Trigonal NbWGeC3 from first principles

NbWGeC3 was modelled from NbWSiC3 (P3m1; itself made from SiC by substitution) by replacing Si by Ge.

The geometry is from r2SCAN (our DFT code, 500 eV cutoff) under symmetry constraints. Values from the hybrid HSE06 (our DFT code), PBEsol (our DFT code) and the hybrid HISS+SOC (our DFT code) follow a separate relaxation.

Computing times, on virtual CPUs of a shared AMD EPYC server
Method | k-points | One run
r2SCAN (our DFT code) | 13×13×4 | 50 s on 1 CPU
PBEsol (our DFT code) | 13×13×4 | 33 s on 1 CPU
r2SCAN+rVV10 (VASP) | 13×13×4 | not given
HSE06 (our DFT code) | 11×11×3 | 74 s on 2 CPUs
HISS+SOC (our DFT code) | 11×11×3 | 2.4 min on 8 CPUs
RPA@r2SCAN (VASP) | n/a | not given
PBEsol+DMFT (w2dynamics) | 18×18×6 | not given
One run is the wall time to compute the 6-atom cell from scratch, at fixed geometry with those k-points, plus any analysis of its bands, orbitals and charges, which differs between methods. The RPA's time for a cell covers about twenty starts of its program, on the primitive cell and several k-meshes, which count as one run. DMFT's k-points and times are for primitive cells, which can have fewer atoms, and one run covers its bands and all the iterations of its loop.

The formation energy's elemental references include diamond-cubic C. HSE06 tends to make a metal's bands too wide and its moments too large, so a GGA is often nearer to measurement. HISS+SOC tends to make a metal's bands too wide and its moments too large, so a GGA is often nearer to measurement. HISS is a doubly range-separated hybrid on PBE, with exact exchange only at middle range. The density of states is a broadened average over interpolated bands, and can be 20% or more from the value at the Fermi level itself.

Property | r2SCAN | HSE06 | PBEsol | HISS+SOC
Formation energy (eV/atom) | 0.355 | 0.453 | 0.445 | n/a
Volume per atom (Å³) | 13.00 | 12.85 | 12.83 | 12.71
Bulk modulus (GPa) | n/a | 221 | 211 | n/a
Density of states at E_F (states/eV per atom) | 0.40 | 0.28 | 0.43 | 0.26
Shear modulus (GPa) | n/a | 88 | 76 | n/a
Debye temperature from elasticity (K) | n/a | 465 | 431 | n/a
Highest phonon at Γ (cm⁻¹) | 679 | 699 | 670 | n/a

It has no band gap in r2SCAN, and the states at the Fermi level are mainly W d and Nb d. It has none in HSE06 or HISS+SOC either. Dynamical mean-field theory (PBEsol+DMFT in w2dynamics; U = 3 eV and J = 0.48 eV on Nb d) describes the paramagnet at 600 K. Such results depend on U and J. The paramagnet is a Fermi liquid. It has a mass enhancement of 1.0 and no large unscreened d moment.

At 0 K, r2SCAN finds no imaginary vibration at the zone centre. In r2SCAN it is unstable against its elements. The RPA's numerical error is about 5 meV per atom in a crystal with a clear gap and 15 in one without, or at times three times that, so it doesn't resolve smaller differences. In RPA@r2SCAN (VASP), at the r2SCAN geometry, this crystal's formation energy from the elements is 0.451 eV/atom.

Trigonal, P3m1 (No. 156), with a = 3.241 Å, c = 8.578 Å
C 1a (0, 0, 0.005), 1c (2/3, 1/3, 0.665), 1b (1/3, 2/3, 0.318)
Ge 1b (1/3, 2/3, 0.083)
Nb 1c (2/3, 1/3, 0.420)
W 1a (0, 0, 0.760)